Relaxed structures: HfPtSe2Te2

One point defect at a time was put into a sheet of HfPtSe2Te2: Hf vacancy; Pt-on-Hf antisite. The perfect cell has 36 atoms. Its lattice was held, and the atoms relaxed.

A sheet of HfPtSe2Te2, relaxed in r2SCAN:
36
Lattice="6.4662 11.551 0 -12.9324 0 0 0 0 16.4687" pbc="T T F"
Se -7.521 1.925 6.522
Se -1.055 1.925 6.522
Se -7.521 5.776 6.522
Se -1.055 5.776 6.522
Se -7.521 9.626 6.522
Se -1.055 9.626 6.522
Te -10.631 0 6.861
Te -4.165 0 6.861
Te -10.631 3.85 6.861
Te -4.165 3.85 6.861
Te -4.165 7.701 6.861
Te 2.301 7.701 6.861
Hf -6.847 0 8.157
Hf -0.38 0 8.157
Hf -6.847 3.85 8.157
Hf -0.38 3.85 8.157
Hf -6.847 7.701 8.157
Hf -0.38 7.701 8.157
Pt -9.504 1.925 8.301
Pt -3.038 1.925 8.301
Pt -9.504 5.776 8.301
Pt -3.038 5.776 8.301
Pt -3.038 9.626 8.301
Pt 3.428 9.626 8.301
Te -11.767 1.925 9.761
Te -5.301 1.925 9.761
Te -5.301 5.776 9.761
Te 1.165 5.776 9.761
Te -5.301 9.626 9.761
Te 1.165 9.626 9.761
Se -8.693 0 9.894
Se -2.227 0 9.894
Se -8.693 3.85 9.894
Se -2.227 3.85 9.894
Se -2.227 7.701 9.894
Se 4.239 7.701 9.894

A sheet of HfPtSe2Te2, relaxed in PBEsol:
36
Lattice="6.3254 11.4024 0 -12.6508 0 0 0 0 16.4687" pbc="T T F"
Se -7.348 1.9 6.481
Se -1.023 1.9 6.481
Se -7.348 5.701 6.481
Se -1.023 5.701 6.481
Se -7.348 9.502 6.481
Se -1.023 9.502 6.481
Te -10.405 0 6.88
Te -4.08 0 6.88
Te -10.405 3.801 6.88
Te -4.08 3.801 6.88
Te -4.079 7.602 6.88
Te 2.246 7.602 6.88
Hf -6.733 0 8.143
Hf -0.407 0 8.143
Hf -6.733 3.801 8.143
Hf -0.407 3.801 8.143
Hf -6.733 7.602 8.143
Hf -0.407 7.602 8.143
Pt -9.248 1.9 8.314
Pt -2.922 1.9 8.314
Pt -9.248 5.701 8.314
Pt -2.922 5.701 8.314
Pt -2.922 9.502 8.314
Pt 3.403 9.502 8.314
Te -11.523 1.9 9.746
Te -5.198 1.9 9.746
Te -5.198 5.701 9.746
Te 1.128 5.701 9.746
Te -5.198 9.502 9.746
Te 1.128 9.502 9.746
Se -8.509 0 9.93
Se -2.184 0 9.93
Se -8.509 3.801 9.93
Se -2.184 3.801 9.93
Se -2.184 7.602 9.93
Se 4.141 7.602 9.93

A neutral Hf vacancy in a sheet of HfPtSe2Te2, 36-atom cell, relaxed in r2SCAN:
35
Lattice="6.4662 11.551 0 -12.9324 0 0 0 0 16.4687" pbc="T T F"
Se -7.489 1.931 6.529
Se -1.081 5.699 6.474
Se -7.547 5.852 6.474
Se -1.022 9.621 6.529
Se -1.172 1.869 6.557
Se 5.294 9.682 6.557
Te -10.557 0 6.8
Te -4.151 3.811 6.844
Te -10.628 3.877 6.785
Te -4.162 7.674 6.785
Te 2.315 7.74 6.844
Te -4.822 0 7.736
Hf -6.881 3.838 8.008
Hf -0.415 7.713 8.008
Hf -0.363 3.827 8.111
Hf -6.829 7.724 8.111
Hf -0.355 0 8.159
Pt -9.461 1.929 8.235
Pt -2.995 9.622 8.235
Pt -9.494 5.785 8.273
Pt -3.028 5.767 8.273
Pt -3.035 1.957 8.41
Pt 3.431 9.594 8.41
Se -8.563 0 9.624
Te -5.261 5.774 9.747
Te 1.205 5.777 9.747
Te -11.668 1.913 9.756
Te -5.31 2.047 9.802
Se -8.662 3.84 9.824
Se -2.195 7.711 9.824
Te 1.156 9.504 9.802
Te -5.202 9.638 9.756
Se -2.145 3.939 9.915
Se -8.611 7.612 9.915
Se -2.155 0 9.957

A neutral Hf vacancy in a sheet of HfPtSe2Te2, 36-atom cell, relaxed in PBEsol:
35
Lattice="6.3254 11.4024 0 -12.6508 0 0 0 0 16.4687" pbc="T T F"
Se -1.047 5.617 6.429
Se -7.372 5.785 6.429
Se -1.169 1.845 6.49
Se 5.156 9.557 6.49
Se -7.203 1.813 6.588
Se -0.878 9.589 6.588
Te -10.359 3.8 6.804
Te -4.082 3.773 6.833
Te -4.034 7.602 6.804
Te 2.244 7.63 6.833
Te -10.305 0 6.851
Te -4.942 0 7.72
Hf -6.761 3.829 8.026
Hf -0.435 7.573 8.026
Hf -0.412 0 8.122
Hf -0.39 3.758 8.09
Hf -6.716 7.644 8.09
Pt -9.179 1.901 8.277
Pt -9.24 5.717 8.276
Pt -2.915 5.685 8.276
Pt -2.853 9.501 8.277
Pt -2.952 1.934 8.378
Pt 3.373 9.468 8.378
Se -8.328 0 9.707
Te -11.425 1.886 9.714
Te -5.166 5.697 9.728
Te 1.16 5.705 9.728
Te -5.1 9.516 9.714
Te -5.2 2.072 9.799
Te 1.125 9.331 9.799
Se -2.179 0 9.925
Se -8.479 3.811 9.88
Se -2.114 3.887 9.933
Se -8.439 7.516 9.933
Se -2.153 7.592 9.88

A neutral Pt-on-Hf antisite in a sheet of HfPtSe2Te2, 36-atom cell, relaxed in r2SCAN:
36
Lattice="6.4662 11.551 0 -12.9324 0 0 0 0 16.4687" pbc="T T F"
Se -1.065 1.936 6.523
Se -7.563 5.765 6.533
Se -1.097 5.786 6.533
Se -7.531 9.615 6.523
Se -7.488 1.781 6.703
Se -1.022 9.77 6.703
Te -10.621 0 6.83
Te -10.672 3.886 6.836
Te -4.206 7.665 6.836
Te -4.143 0 6.88
Te -4.198 3.849 6.857
Te 2.269 7.702 6.857
Pt -6.401 0 8.226
Hf -0.361 0 8.155
Hf -6.893 3.847 8.155
Hf -0.396 3.856 8.167
Hf -6.862 7.695 8.167
Hf -0.427 7.704 8.155
Pt -9.561 1.949 8.273
Pt -3.029 1.935 8.297
Pt -9.537 5.785 8.306
Pt -3.07 5.766 8.306
Pt -3.095 9.602 8.273
Pt 3.437 9.616 8.297
Se -8.531 0 9.569
Te -5.291 1.891 9.723
Te 1.175 9.66 9.723
Te -11.787 1.934 9.766
Te -5.322 5.743 9.778
Te 1.144 5.808 9.778
Te -5.321 9.617 9.766
Se -2.206 0 9.893
Se -2.256 3.847 9.9
Se -8.736 3.85 9.892
Se -2.27 7.701 9.892
Se 4.21 7.704 9.9

A neutral Pt-on-Hf antisite in a sheet of HfPtSe2Te2, 36-atom cell, relaxed in PBEsol:
36
Lattice="6.3254 11.4024 0 -12.6508 0 0 0 0 16.4687" pbc="T T F"
Se -1.02 1.921 6.477
Se -7.399 5.686 6.494
Se -1.073 5.716 6.494
Se -7.345 9.481 6.477
Se -7.314 1.745 6.682
Se -0.989 9.657 6.682
Te -10.398 0 6.852
Te -4.003 0 6.868
Te -10.455 3.847 6.852
Te -4.118 3.8 6.876
Te -4.13 7.555 6.852
Te 2.207 7.603 6.876
Hf -0.394 0 8.135
Pt -6.24 0 8.212
Hf -6.78 3.801 8.15
Hf -0.429 3.815 8.157
Hf -6.754 7.587 8.157
Hf -0.455 7.601 8.15
Pt -9.332 1.94 8.285
Pt -2.904 1.916 8.305
Pt -9.287 5.713 8.321
Pt -2.961 5.689 8.321
Pt -3.007 9.462 8.285
Pt 3.421 9.487 8.305
Se -8.332 0 9.573
Te -5.169 1.89 9.715
Te 1.156 9.512 9.715
Te -11.555 1.911 9.753
Te -5.222 5.671 9.768
Te 1.104 5.731 9.768
Te -5.229 9.491 9.753
Se -2.162 0 9.923
Se -8.565 3.8 9.929
Se -2.218 3.799 9.94
Se -2.24 7.602 9.929
Se 4.108 7.604 9.94
